Relaxed structures: V2CO

Biaxial strain was applied to V2CO in the (0001) plane. Positive strain is tensile. The atoms and the rest of the lattice relaxed, so that the only stress is the imposed one.

V2CO (R-3m), -1% biaxial strain in the (0001) plane, relaxed in PBEsol (GPAW):
{"group": "R-3m", "cell": {"a": 2.904, "c": 14.728}, "sites": [["C", "3b", 0, 0, 0.5], ["O", "3a", 0, 0, 0], ["V", "6c", 0, 0, 0.2377]]}

V2CO (R-3m), +1% biaxial strain in the (0001) plane, relaxed in PBEsol (GPAW):
{"group": "R-3m", "cell": {"a": 2.962, "c": 14.495}, "sites": [["C", "3b", 0, 0, 0.5], ["O", "3a", 0, 0, 0], ["V", "6c", 0, 0, 0.2374]]}

V2CO (R-3m), +2% biaxial strain in the (0001) plane, relaxed in PBEsol (GPAW):
{"group": "R-3m", "cell": {"a": 2.992, "c": 14.382}, "sites": [["C", "3b", 0, 0, 0.5], ["O", "3a", 0, 0, 0], ["V", "6c", 0, 0, 0.2373]]}

V2CO (R-3m), +2% biaxial strain in the (0001) plane, other dimensions held, relaxed in PBEsol (GPAW):
{"group": "R-3m", "cell": {"a": 2.992, "c": 14.61}, "sites": [["C", "3b", 0, 0, 0.5], ["O", "3a", 0, 0, 0], ["V", "6c", 0, 0, 0.2369]]}
